Relaxed structures from a DFT study of C on O's site in MgAl2O4 (Fd-3m)

They can include metastable forms and reference structures, such as a clean host or a free molecule. Learned potentials proposed many of the starting structures, and made any amorphous part.

A periodic cell (Al52CMg26O103, charge +4), relaxed in r2SCAN:
182
Lattice="12.1271 4.0424 0 4.0424 0 12.1271 0 -12.1271 4.0424" pbc="T T T"
Mg 9.118 0.996 0.996
O 1.909 -2.139 1.923
O 10.027 -2.144 1.925
O 12.237 0.08 1.915
O 4.152 0.168 1.932
Al 2.017 -4.049 2.02
Al 8.109 -2.019 2.029
Al 6.132 -0.038 2.008
Al 12.123 1.97 2.001
O 6.18 -1.916 2.123
O 8.014 -0.126 2.125
O 10.22 2.115 2.141
O 3.918 -4.175 2.157
Mg 7.069 -5.048 3.027
Mg 3.037 -1.004 3.016
Mg 11.135 -1.038 3.054
O 6.187 -8.222 3.931
O 12.04 -5.956 3.899
Al 12.159 -4.089 3.92
O 7.971 -1.897 3.922
O 6.192 -0.108 3.908
O 12.031 2.115 3.931
Al 8.095 -8.103 4.021
Al 10.091 -6.094 4.006
Al 2.023 -6.039 4.026
O 3.901 -5.975 3.976
O 2.106 -4.174 3.95
O 10.281 -4.166 4.009
Al 6.067 -2.018 4.032
Al 8.103 -0.003 4.04
Al 10.108 2.002 4.045
O 10.016 -7.995 4.122
O 8.191 -6.183 4.129
Al 4.043 -4.038 4.052
O 4.145 -2.118 4.143
O 4.157 -10.196 4.205
O 1.916 -8.022 4.247
O 5.957 -3.931 4.16
O 10.022 0.09 4.174
O 8.225 1.9 4.159
O 12.233 -2.232 4.267
Mg 0.897 -11.263 4.919
Mg 5.118 -7.061 5.014
Mg 9.075 -2.984 5.007
Mg 13.159 1.03 5.046
Mg 5.126 0.98 5.063
O 6.096 -10.229 5.941
O 8.199 -7.986 5.929
O 9.977 -6.241 5.891
O 4.151 -3.911 5.948
O 5.959 -2.115 5.945
Al 4.337 -10.12 6.041
Al 10.092 -8.122 6.035
O 1.868 -6.14 6.009
Al 8.063 -6.089 6.036
Al 4.047 -2.001 6.045
O 8.206 0.109 5.958
O 10.009 1.933 5.951
O 3.959 -8.272 6.139
Al 2.214 -7.873 6.052
O 12.359 -4.406 6.134
Al 6.074 -4.021 6.059
O 2.111 -1.86 6.141
Al 12.116 -1.806 6.089
O 3.898 -0.062 6.134
Al 10.082 0.038 6.075
O 12.019 -8.237 6.162
O 6.187 -5.939 6.166
O 8.063 -4.157 6.193
O 10.26 -1.964 6.189
O 12.006 -0.028 6.177
C 12.846 -5.553 6.638
Mg 10.568 -4.814 6.883
Mg 7.16 -9.093 7.092
Mg 3.065 -4.985 7.105
Mg 7.077 -1.002 7.079
O 12.182 -5.966 7.676
O 3.975 -10.024 7.893
O 2.175 -8.26 7.909
O 3.922 -1.884 7.943
O 12.037 -1.917 7.947
O 10.246 -8.171 7.959
Al 12.117 -8.185 8.03
O 8.004 -5.941 7.971
O 6.173 -4.142 7.964
O 10.224 -0.108 7.968
O 1.88 -11.891 8.131
Al 4.139 -8.065 8.092
O 4.155 -6.203 8.146
Al 6.093 -6.052 8.076
Al 8.046 -4.005 8.134
Al 10.092 -1.981 8.137
Al 4.047 0.013 8.071
Al 12.124 0.051 8.108
Al 14.144 2.04 8.077
O 5.982 -7.985 8.164
O 8.188 -2.103 8.219
O 5.949 0.119 8.182
O 14.026 0.134 8.171
O 12.235 1.947 8.177
Al 2.236 -10.107 8.275
O 9.961 -3.861 8.296
Mg 9.11 -7.069 9.108
Mg 5.051 -3 9.085
Mg 13.129 -3.032 9.103
Mg 9.094 1.015 9.088
O 12.217 -7.855 9.896
O 4.152 -8.006 9.951
O 5.945 -6.185 9.967
O 13.98 -6.107 10.005
O 8.178 -3.918 10.032
O 10.002 -2.104 10.036
O 4.152 0.107 9.989
O 12.241 0.117 9.982
O 14.045 1.912 9.966
Al 8.098 -10.094 10.107
Al 6.094 -8.086 10.105
Al 14.138 -8.085 10.128
Al 4.041 -6.059 10.088
Al 8.083 -2.002 10.133
Al 6.076 0 10.09
Al 14.155 0.002 10.091
Al 12.142 2.034 10.09
O 6.187 -9.987 10.2
O 7.987 -8.186 10.211
O 10.243 -5.944 10.231
O 3.94 -4.157 10.184
O 12.031 -4.179 10.226
Al 10.089 -4.014 10.158
O 6.175 -1.901 10.224
O 14.266 -1.924 10.186
O 7.981 -0.091 10.229
O 10.221 2.124 10.206
Al 12.097 -6.036 10.33
Mg 11.115 -9.055 11.1
Mg 7.056 -5.064 11.116
Mg 11.136 -0.99 11.134
Mg 15.166 2.994 11.089
Mg 3.057 -9.054 11.162
O 7.982 -9.991 12.009
O 6.176 -8.195 12
O 14.237 -8.159 11.995
O 3.938 -5.969 11.986
O 10.225 -4.15 12.043
O 7.977 -1.901 12.043
O 6.2 -0.107 12.022
O 14.273 -0.12 11.996
O 12.052 2.116 11.992
Al 6.079 -10.103 12.118
Al 8.089 -8.084 12.127
O 12.012 -5.943 12.117
Al 4.05 -4.059 12.109
Al 6.074 -2.038 12.127
Al 14.159 -2.018 12.119
Al 8.095 -0.002 12.127
Al 10.173 2.006 12.084
O 4.155 -10.213 12.226
O 10 -7.954 12.239
Al 10.07 -6.052 12.181
Al 12.127 -4.008 12.178
O 5.954 -3.945 12.247
O 14.035 -3.929 12.244
O 4.16 -2.143 12.236
O 12.251 -2.125 12.246
O 9.998 0.118 12.248
O 8.179 -6.169 12.252
Mg 5.07 -7.064 13.098
Mg 13.155 -7.082 13.194
Mg 9.08 -3.043 13.157
O 5.957 -10.212 14.035
O 8.191 -7.98 14.043
Al 4.055 -10.126 14.111
Al 10.108 -8.09 14.146
O 9.973 -6.175 14.07
Al 14.152 -4.033 14.141
O 12.256 -3.921 14.072
O 3.954 -8.188 14.23
Al 8.075 -6.08 14.164
O 12.014 -8.197 14.257
O 6.149 -5.983 14.292
O 14.277 -5.927 14.26
Mg 7.095 -9.113 15.149

A periodic cell (Al24CMg12O47, charge +4), relaxed in r2SCAN:
84
Lattice="-8.0847 -4.0424 4.0424 -4.0424 4.0424 8.0847 -4.0424 8.0847 -4.0424" pbc="T T T"
Al -4.059 6.011 -2.056
O -5.968 6.121 -1.937
O -9.995 3.938 -0.069
O -4.139 6.125 -0.149
O -5.926 7.96 -0.139
Al -2.049 1.991 -0.008
Al -8.091 4.055 0.046
Al -6.03 6.034 -0.036
O -3.971 1.903 0.118
O -6.189 4.151 0.141
O -7.985 5.973 0.188
Mg -7.066 0.992 1.031
Mg -11.173 5.021 1
Mg -7.018 9.085 1
O -3.972 0.071 1.905
O -2.185 1.825 1.877
O -10.238 1.874 1.914
O -6.035 5.949 1.906
Al -10.077 -0.016 2.045
Al -2.056 -0.049 1.984
Al -4.076 1.97 2.024
Al -6.005 4.013 2.025
O -7.986 4.203 1.971
Al -7.803 6.045 2.026
O -8.183 -0.112 2.143
O -12.244 3.875 2.092
O -8.188 7.906 2.145
O -5.982 2.117 2.159
O -4.113 3.883 2.166
C -11.181 6.816 2.807
Mg -5.051 -1.032 3.039
Mg -9.072 2.955 3.038
Mg -4.942 7.11 3.008
O -10.268 7.775 3.741
O -11.948 6.142 3.768
O -8.192 -1.932 3.933
O -5.97 3.921 3.937
O -8.182 6.178 3.872
O -9.971 -0.136 3.984
Al -8.081 -0.072 3.979
Al -6.077 2.049 4.02
O -4.169 2.095 3.971
Al -12.124 3.941 3.959
Al -7.886 8.066 4.038
Al -4.069 4.047 4.082
O -10.217 4.173 4.103
O -6.092 8.185 4.136
O -7.993 9.915 4.105
O -6.177 0.075 4.212
O -7.998 1.805 4.26
Al -9.902 5.931 4.251
Mg -11.138 0.983 5.047
Mg -11.202 9.109 5.045
Mg -7.011 5.063 5.074
O -12.037 4.261 5.829
O -7.993 8.129 5.887
Al -5.869 0.231 5.968
O -6.219 1.958 5.987
O -3.945 4.153 5.975
O -10.259 5.986 5.975
Al -8.115 2.203 6.073
Al -10.156 4.021 6.095
O -8.254 4.018 6.135
O -7.876 -0.3 6.153
O -10.011 2.125 6.157
Al -12.137 6.108 6.219
O -14.008 6.179 6.176
O -5.952 6.188 6.188
O -12.235 7.973 6.206
Mg -9.495 -0.985 7.04
Mg -5.037 3.07 7.109
Mg -9.095 7.093 7.117
O -8.218 2.143 7.923
O -10.044 3.926 7.951
O -12.235 6.185 8.045
Al -10.133 2.027 8.115
Al -8.121 4.067 8.098
Al -14.133 6.073 8.114
O -12.028 1.913 8.206
O -6.22 4.13 8.171
O -10.251 0.147 8.259
O -10.22 1.918 10.019
Al -10.124 0.021 10.141
Al -12.13 2.008 10.106

A periodic cell (Al24CMg12O47, charge +3, atomic moments summing to 0.6 μB), relaxed in r2SCAN:
84
Lattice="-8.0847 -4.0424 4.0424 -4.0424 4.0424 8.0847 -4.0424 8.0847 -4.0424" pbc="T T T"
Al -4.031 5.846 -1.994
O -5.853 6.255 -1.917
O -4.077 6.271 -0.178
O -5.833 8.028 -0.16
O -9.955 3.923 -0.11
Al -2.029 2.052 0.023
Al -8.076 4.065 0.034
Al -6.004 6.08 0.007
O -6.126 4.198 0.134
O -7.913 5.998 0.145
O -3.898 1.838 0.153
Mg -11.764 4.437 0.161
Mg -7.067 1.006 1.048
Mg -7.056 9.086 1.022
O -3.992 0.071 1.938
O -10.264 1.899 1.926
O -7.965 4.21 1.937
O -6.058 5.991 1.916
O -2.147 1.885 1.969
Al -6.016 4.039 2.045
Al -7.87 6.066 2.029
O -8.233 -0.098 2.106
Al -2.213 0.019 2.072
Al -4.054 2.033 2.061
O -5.952 2.144 2.137
O -4.132 3.925 2.147
O -11.479 4.761 2.098
C -10.644 5.679 2.146
O -8.278 7.897 2.091
Mg -9.119 3.045 3.04
Mg -5.115 -1.064 3.089
Mg -5.017 7.075 3.141
O -8.234 -1.853 3.891
O -10.05 -0.106 3.928
O -8.249 6.137 3.868
O -10.011 7.929 3.892
Al -8.12 -0.003 4.036
Al -6.101 2.014 4.023
O -4.171 2.115 3.975
O -5.952 3.928 3.956
Al -8.105 8.042 4.016
Al -4.042 4.017 4.075
O -6.242 8.198 4.143
O -6.21 0.096 4.163
O -8.018 1.898 4.157
O -7.994 10.122 4.209
Al -12.071 4.081 4.262
O -10.19 4.145 4.277
O -12.008 5.968 4.302
Al -10.098 6.058 4.255
Mg -11.106 1.031 5.082
Mg -7.106 5.032 5.06
Mg -11.088 9.09 5.084
O -6.243 1.887 5.919
O -8.025 8.106 5.924
O -7.99 0.053 5.972
Al -6.121 0.075 6.036
Al -8.127 2.002 6.072
O -11.996 4.146 6.077
O -3.931 4.14 6.122
O -10.186 5.943 6.078
Al -6.064 8.044 6.066
Al -14.092 8.066 6.066
O -9.995 2.112 6.232
O -8.169 3.916 6.241
Al -10.085 4.019 6.166
O -14.026 6.149 6.214
Al -12.112 6.077 6.175
O -5.986 6.158 6.169
O -12.19 7.985 6.22
Mg -5.198 2.932 7
Mg -9.099 -1.049 7.136
Mg -9.066 7.034 7.182
O -8.16 2.121 8.006
O -10.007 3.897 8.036
O -12.223 6.187 8.043
Al -10.104 1.982 8.133
Al -8.152 4.014 8.124
Al -14.114 6.059 8.109
O -10.228 0.07 8.245
O -12.021 1.855 8.24
O -5.924 4.166 8.324
O -10.223 1.883 10.014
Al -12.144 2.055 10.09

A periodic cell (Al24CMg12O47, charge +4), relaxed in HSE06:
84
Lattice="-8.0847 -4.0424 4.0424 -4.0424 4.0424 8.0847 -4.0424 8.0847 -4.0424" pbc="T T T"
Al -4.019 6.063 -1.99
Al -6.073 8.085 -1.947
O -5.957 6.152 -1.831
O -4.032 6.189 -0.085
Al -2.032 2.071 0.008
Al -7.912 3.931 0.012
Al -5.817 6.083 0.029
O -5.95 7.945 -0.04
O -3.892 1.886 0.127
O -6.141 4.228 0.114
O -8.391 5.896 0.221
O -9.965 4.429 0.278
Mg -11.927 4.505 0.454
C -9.539 5.502 0.841
Mg -7.069 1.018 1.025
Mg -7.084 9.108 1.039
O -3.881 0.11 1.905
O -10.217 1.901 1.861
O -2.117 1.907 1.934
O -7.905 4.182 1.927
O -6.131 5.987 1.876
Al -4.001 2.027 2.035
O -8.212 -0.096 2.098
O -5.928 2.145 2.115
O -4.137 3.939 2.125
Al -6 4.029 2.052
O -8.276 7.902 2.123
O -12.247 3.917 2.209
Al -7.89 6.079 2.186
Mg -5.154 -0.868 2.894
Mg -9.131 3.06 3.026
Mg -4.98 7.049 3.06
O -10.053 7.899 3.848
O -8.212 -1.832 3.915
O -10.016 -0.089 3.914
O -5.932 3.963 3.939
O -8.286 6.149 3.939
Al -8.105 0.031 4.025
Al -6.091 2.054 4.001
O -4.157 2.152 3.961
Al -4.028 4.042 4.015
O -6.183 0.139 4.141
O -7.998 1.938 4.134
Al -12.083 4.083 4.069
Al -8.146 8.084 4.061
O -6.244 8.107 4.11
O -7.971 10.085 4.145
O -10.198 4.231 4.191
O -12.004 5.99 4.21
Al -10.133 6.078 4.295
Mg -11.049 1.003 5.097
Mg -7.076 5.043 5.08
Mg -11.12 9.095 5.077
O -7.955 0.112 5.934
O -6.217 1.936 5.897
O -8.011 8.211 5.92
Al -6.103 0.14 6.005
Al -8.117 2.046 6.048
O -12.014 4.189 5.996
Al -10.098 4.047 6.134
O -3.85 4.182 6.148
O -10.244 6.001 6.093
Al -12.162 6.059 6.107
Al -6.074 8.056 6.081
O -9.992 2.16 6.2
O -8.19 3.951 6.205
O -5.968 6.179 6.172
O -14.075 6.254 6.281
O -12.273 7.996 6.268
Mg -9.052 -1.023 7.042
Mg -5.136 2.973 6.959
Mg -9.02 7.089 7.137
O -8.157 2.138 7.974
O -9.983 3.933 8.018
O -12.316 6.2 8.038
Al -10.084 2.039 8.083
Al -8.061 4.04 8.092
Al -14.162 5.854 8.098
O -10.209 0.093 8.166
O -12.003 1.867 8.224
O -6.001 4.165 8.236
Al -10.078 0.037 9.966
O -10.191 1.903 9.971
Al -12.134 2.061 10.101

A periodic cell (Al24CMg12O47, charge +3, net moment 1 μB), relaxed in HSE06:
84
Lattice="-8.0847 -4.0424 4.0424 -4.0424 4.0424 8.0847 -4.0424 8.0847 -4.0424" pbc="T T T"
Al -4.048 6.025 -2.039
O -5.969 6.138 -1.908
O -9.972 3.934 -0.104
O -4.129 6.152 -0.126
O -5.912 7.984 -0.128
Al -2.048 2.007 -0.023
Al -8.083 4.072 0.044
Al -6.024 6.05 -0.025
O -3.963 1.911 0.121
O -6.18 4.154 0.14
O -7.97 5.972 0.172
Mg -11.242 4.934 0.889
Mg -7.054 0.998 1.036
Mg -7.04 9.079 1.01
O -3.965 0.083 1.907
O -2.173 1.849 1.881
O -10.217 1.897 1.916
O -6.06 5.957 1.911
Al -10.092 -0.002 2.028
Al -2.05 -0.042 1.999
Al -4.063 1.986 2.031
Al -6.021 4.015 2.029
O -7.973 4.199 1.956
Al -7.843 6.062 2.026
O -8.189 -0.106 2.127
O -12.256 3.853 2.089
O -8.2 7.905 2.103
O -5.97 2.117 2.168
O -4.13 3.896 2.157
C -11.277 6.463 2.426
Mg -4.974 7.134 3.012
Mg -5.057 -1.019 3.06
Mg -9.081 3.003 3.051
O -11.87 6.071 3.676
O -8.213 -1.939 3.867
O -5.97 3.911 3.941
O -8.201 6.166 3.855
O -9.928 7.993 3.934
O -9.963 -0.132 3.974
Al -8.07 -0.072 3.98
Al -6.06 2.015 4.044
O -4.155 2.112 3.966
Al -12.098 3.976 3.955
Al -4.069 4.047 4.067
O -10.202 4.227 4.12
Al -8.034 8.111 4.055
O -6.16 8.198 4.126
O -7.961 9.992 4.121
O -6.177 0.086 4.236
Al -9.986 6.105 4.181
O -8.001 1.818 4.253
Mg -7.039 5.088 5.032
Mg -11.142 9.108 5.033
Mg -11.122 0.989 5.051
O -12.03 4.276 5.841
O -7.961 8.171 5.937
O -6.236 1.931 5.991
O -3.935 4.155 5.961
O -10.268 6.015 5.957
O -7.82 -0.381 6.095
Al -5.946 0.157 6.099
O -9.994 2.15 6.146
Al -8.108 2.234 6.06
O -8.234 4.036 6.146
Al -10.135 4.067 6.053
Al -12.129 6.106 6.247
O -13.991 6.184 6.151
O -5.965 6.195 6.161
O -12.223 7.969 6.184
Mg -9.415 -1.01 7.085
Mg -5.056 3.059 7.082
Mg -9.088 7.104 7.104
O -8.21 2.142 7.916
O -10.031 3.948 7.934
Al -10.124 2.047 8.092
Al -8.114 4.075 8.1
Al -14.148 6.071 8.109
O -12.236 6.187 8.05
O -10.248 0.159 8.232
O -12.025 1.921 8.185
O -6.21 4.141 8.177
O -10.213 1.928 9.997
Al -10.105 0.026 10.118
Al -12.137 2.017 10.076

A periodic cell (Al24CMg12O47, charge +2), relaxed in HSE06:
84
Lattice="-8.0847 -4.0424 4.0424 -4.0424 4.0424 8.0847 -4.0424 8.0847 -4.0424" pbc="T T T"
Al -4.043 6.029 -2.021
O -5.978 6.139 -1.882
O -9.981 3.943 -0.102
O -4.131 6.166 -0.108
O -5.922 7.989 -0.115
Al -2.051 2.001 -0.035
Al -8.091 4.081 0.049
Al -6.024 6.063 -0.005
O -3.967 1.904 0.11
O -6.181 4.159 0.144
O -7.974 5.979 0.182
Mg -11.293 4.941 0.904
Mg -7.056 0.994 1.032
Mg -7.051 9.086 1.018
O -3.971 0.077 1.902
O -2.18 1.848 1.876
O -10.201 1.905 1.927
O -6.076 5.962 1.926
Al -10.081 0.004 2.035
Al -2.055 -0.044 2.008
Al -4.063 1.985 2.025
Al -6.031 4.014 2.033
O -7.973 4.203 1.964
Al -7.87 6.077 2.042
O -8.184 -0.111 2.134
O -12.284 3.827 2.095
O -4.141 3.896 2.144
O -8.199 7.923 2.128
Al -10.025 8.185 2.115
O -5.971 2.113 2.165
C -11.157 6.408 2.366
Mg -4.975 7.138 3.012
Mg -5.066 -1.029 3.059
Mg -9.076 3.01 3.064
O -11.861 6.041 3.738
O -8.24 -1.958 3.828
O -5.967 3.902 3.94
O -8.204 6.187 3.873
O -9.967 -0.138 3.967
Al -8.057 -0.096 4.023
O -4.155 2.107 3.954
Al -12.089 4.021 3.95
O -9.898 8.073 4.015
Al -6.056 1.988 4.056
Al -4.057 4.03 4.05
O -10.188 4.223 4.125
Al -10.022 6.17 4.134
Al -8.03 8.129 4.072
O -6.149 8.208 4.135
O -7.942 10.01 4.135
O -6.161 0.076 4.227
O -7.992 1.816 4.244
Mg -11.118 0.988 5.049
Mg -7.056 5.077 5.023
Mg -11.15 9.125 5.057
O -3.933 4.141 5.942
O -12.021 4.272 5.853
O -10.253 6.018 5.948
O -7.822 -0.309 6.044
O -6.219 1.913 5.992
Al -10.118 4.073 6.032
O -7.944 8.186 5.961
O -9.985 2.137 6.143
Al -8.092 2.183 6.062
O -8.219 4.005 6.147
O -5.977 6.193 6.139
Al -12.115 6.109 6.222
O -13.989 6.185 6.155
O -12.228 7.977 6.192
Mg -9.32 -1.036 7.051
Mg -5.054 3.044 7.079
Mg -9.092 7.109 7.097
O -8.21 2.137 7.924
O -10.03 3.942 7.927
O -12.229 6.197 8.043
Al -10.12 2.031 8.074
Al -8.116 4.063 8.09
Al -14.14 6.082 8.116
O -10.232 0.128 8.204
O -12.02 1.91 8.172
O -6.212 4.131 8.176
O -10.212 1.916 9.979
Al -10.107 0.018 10.11
Al -12.143 2.013 10.063

A periodic cell (Al24CMg12O47, net moment 2 μB), relaxed in HSE06:
84
Lattice="-8.0847 -4.0424 4.0424 -4.0424 4.0424 8.0847 -4.0424 8.0847 -4.0424" pbc="T T T"
Al -4.049 6.06 -2.021
Al -6.068 8.081 -2.012
O -5.956 6.17 -1.911
O -9.99 3.919 -0.121
O -4.15 6.176 -0.108
O -5.949 7.971 -0.103
Al -2.036 2.036 -0.009
Al -8.073 4.042 0.007
Al -6.054 6.062 0
O -3.925 1.906 0.12
O -6.153 4.157 0.108
O -7.958 5.942 0.13
Mg -11.267 4.967 0.859
Mg -7.067 1.024 1.019
Mg -7.077 9.084 1.014
O -3.926 0.105 1.926
O -10.229 1.92 1.898
O -2.119 1.91 1.912
O -7.921 4.128 1.917
O -6.134 5.946 1.919
Al -4.026 2.018 2.032
Al -6.026 4.033 2.012
O -8.214 -0.094 2.109
O -5.929 2.141 2.119
O -12.247 3.919 2.138
O -4.127 3.93 2.135
Al -8.001 6.026 2.079
C -10.054 6.131 2.081
O -8.217 7.946 2.124
Mg -9.119 3.064 3.008
Mg -5.059 -1.017 3.069
Mg -5.042 7.077 3.053
O -8.238 -1.877 3.888
O -10.017 -0.093 3.913
O -4.147 2.132 3.938
O -5.933 3.935 3.93
O -10.001 7.948 3.91
Al -8.109 0.035 4.017
Al -6.075 2.044 4.017
Al -4.025 4.037 4.045
O -8.136 6.184 3.99
Al -8.092 8.085 4.036
O -6.202 0.169 4.1
O -7.993 1.953 4.134
Al -12.12 4.043 4.055
Al -10.047 6.023 4.125
O -6.183 8.206 4.141
O -7.985 10 4.141
O -10.21 4.124 4.208
O -11.998 5.942 4.17
Mg -11.112 9.084 5.05
Mg -11.108 1.024 5.06
Mg -7.051 5.024 5.076
O -8.025 0.169 5.924
O -6.191 1.935 5.935
O -7.986 8.207 5.945
Al -6.117 0.059 6.008
O -12.02 4.157 5.976
O -3.93 4.156 5.963
O -10.206 5.946 5.993
Al -8.109 2.044 6.052
Al -10.116 4.033 6.1
Al -12.127 6.061 6.073
Al -14.139 8.08 6.059
Al -6.077 8.093 6.05
O -10.008 2.141 6.199
O -8.198 3.935 6.194
O -14.038 6.169 6.171
O -5.965 6.185 6.162
O -12.23 7.971 6.178
Mg -9.058 -1.017 7.069
Mg -5.067 3.025 7.06
Mg -9.074 7.078 7.086
O -8.188 2.132 7.981
O -9.991 3.929 7.999
O -12.235 6.176 7.977
Al -10.095 2.017 8.101
Al -8.082 4.037 8.102
Al -14.148 6.059 8.078
O -10.201 0.104 8.202
O -12.007 1.905 8.202
O -6.164 4.156 8.198
O -10.215 1.909 10.008
Al -12.136 2.035 10.091

A periodic cell (Al24CMg12O47, charge -1, net moment 1 μB), relaxed in HSE06:
84
Lattice="-8.0847 -4.0424 4.0424 -4.0424 4.0424 8.0847 -4.0424 8.0847 -4.0424" pbc="T T T"
Al -4.052 6.058 -2.016
Al -6.07 8.067 -2.013
O -5.957 6.158 -1.918
O -9.999 3.934 -0.107
O -4.162 6.165 -0.102
O -5.96 7.959 -0.107
Al -2.025 2.028 -0.012
Al -8.073 4.053 0.012
Al -6.059 6.048 -0.004
O -3.921 1.903 0.113
O -6.141 4.141 0.097
O -7.922 5.941 0.075
Mg -7.071 1.027 1.025
Mg -11.237 5.011 0.967
Mg -7.043 9.118 1.002
O -3.928 0.105 1.92
O -10.224 1.927 1.918
O -2.118 1.906 1.906
O -7.91 4.119 1.898
O -6.156 5.949 1.909
Al -4.026 2.023 2.025
Al -6.04 4.047 2.003
Al -8.077 6.081 2.035
O -8.209 -0.1 2.114
O -5.923 2.148 2.112
O -12.273 3.899 2.148
O -4.127 3.937 2.129
C -10.016 6.138 2.094
O -8.133 8.045 2.152
Mg -9.124 3.107 3.002
Mg -5.061 -1.025 3.075
Mg -5.076 7.064 3.062
O -8.23 -1.894 3.893
O -10.012 -0.099 3.915
O -4.14 2.139 3.926
O -5.931 3.941 3.926
O -9.998 7.959 3.913
Al -8.098 0.033 4.022
Al -6.075 2.05 4.015
Al -4.021 4.036 4.037
Al -10.108 5.995 4.037
O -8.133 6.2 3.994
Al -8.093 8.084 4.033
O -6.197 0.188 4.069
O -7.995 1.967 4.122
Al -12.139 4.033 4.069
O -10.243 4.085 4.236
O -12.072 5.919 4.225
O -6.169 8.216 4.168
O -7.98 10.009 4.166
Mg -11.111 9.071 5.048
Mg -11.101 1.027 5.056
Mg -7.065 5.032 5.063
O -8.03 0.182 5.906
O -6.184 1.925 5.924
Al -6.062 -0.007 5.985
Al -8.095 2.037 6.047
O -12.037 4.137 6.004
O -3.928 4.15 5.954
O -10.222 5.935 5.971
O -7.978 8.208 5.957
Al -10.128 4.031 6.101
Al -12.135 6.053 6.086
Al -14.138 8.08 6.072
Al -6.073 8.096 6.057
O -10.005 2.135 6.206
O -8.198 3.933 6.193
O -14.043 6.183 6.199
O -5.962 6.178 6.162
O -12.233 7.969 6.184
Mg -9.017 -1.029 7.051
Mg -5.058 3.01 7.061
Mg -9.082 7.061 7.059
O -8.185 2.13 7.983
O -9.991 3.932 8.003
O -12.237 6.181 7.985
Al -10.091 2.012 8.097
Al -8.082 4.032 8.097
Al -14.154 6.073 8.097
O -10.193 0.098 8.198
O -12.007 1.902 8.203
O -6.169 4.149 8.193
O -10.216 1.907 10.002
Al -12.135 2.027 10.1

A periodic cell (Al24CMg12O47, charge -2), relaxed in HSE06:
84
Lattice="-8.0847 -4.0424 4.0424 -4.0424 4.0424 8.0847 -4.0424 8.0847 -4.0424" pbc="T T T"
Al -4.04 6.067 -2.018
Al -6.065 8.061 -2.01
O -5.944 6.164 -1.912
O -9.988 3.895 -0.153
O -4.151 6.168 -0.101
O -5.954 7.96 -0.108
Al -2.022 2.018 -0.014
Al -8.07 4.045 -0.002
O -7.889 5.92 0.035
Al -6.047 6.046 -0.002
O -3.924 1.898 0.111
O -6.12 4.132 0.083
Mg -7.071 1.029 1.033
Mg -11.172 4.996 0.952
Mg -7.046 9.107 0.996
O -3.938 0.091 1.932
O -10.208 1.929 1.917
O -2.128 1.898 1.904
O -7.88 4.089 1.872
O -6.163 5.94 1.898
Al -10.106 0.014 2.018
Al -4.031 2.013 2.027
Al -6.036 4.047 1.992
Al -8.159 6.061 2.012
Al -10.115 8.015 2.014
O -8.206 -0.108 2.116
O -5.915 2.145 2.113
O -12.277 3.896 2.136
O -4.122 3.935 2.127
C -10.05 6.126 2.073
O -8.117 8.061 2.164
Mg -9.143 3.163 2.981
Mg -5.094 -1.049 3.131
Mg -5.092 7.057 3.05
O -8.241 -1.913 3.883
O -10.008 -0.107 3.919
O -4.141 2.137 3.925
O -5.928 3.937 3.923
Al -8.09 0.026 4.034
Al -6.086 2.043 4.027
Al -4.022 4.031 4.033
Al -10.118 6.058 3.963
O -8.116 6.214 4.006
O -9.961 8.063 4.003
Al -8.087 8.087 4.036
O -6.217 0.204 4.065
O -8.013 1.987 4.113
Al -12.127 4.044 4.055
O -10.253 4.089 4.244
O -12.088 5.922 4.234
O -6.151 8.22 4.175
O -7.954 10.02 4.17
Mg -11.092 1.029 5.053
Mg -7.069 5.029 5.055
Mg -11.128 9.108 5.079
O -8.057 0.203 5.91
O -6.195 1.926 5.93
O -3.932 4.136 5.945
Al -8.097 2.044 6.039
O -12.042 4.132 6.004
O -10.225 5.941 5.958
O -7.95 8.22 5.972
Al -10.134 4.047 6.089
Al -12.127 6.046 6.078
Al -14.135 8.062 6.059
O -10.011 2.145 6.21
O -8.203 3.938 6.196
O -14.036 6.165 6.18
O -5.966 6.171 6.159
O -12.232 7.959 6.169
Mg -8.997 -1.048 7.031
Mg -9.074 7.057 7.033
Mg -5.058 2.992 7.068
O -8.2 2.137 7.984
O -9.999 3.935 8.003
O -12.225 6.168 7.974
Al -10.098 2.013 8.094
Al -8.093 4.03 8.103
Al -14.142 6.067 8.085
O -10.193 0.091 8.186
O -12.013 1.898 8.201
O -6.181 4.137 8.192
O -10.22 1.898 9.998
Al -12.139 2.017 10.102
